Relaxed structures: Na3AsSe4

In Na3AsSe4, a fraction x of the As atoms was replaced by P. Every composition used one cell of 16 atoms with 2 of these sites, and the atoms and the lattice relaxed.

Na3PSe4 (P-421c), relaxed in PBEsol (GPAW):
{"group": "P-42_1c", "cell": {"a": 7.222, "c": 7.273}, "sites": [["Na", "2a", 0, 0, 0], ["Na", "4d", 0, 0.5, 0.4544], ["P", "2b", 0, 0, 0.5], ["Se", "8e", 0.1665, 0.1901, 0.6764]]}
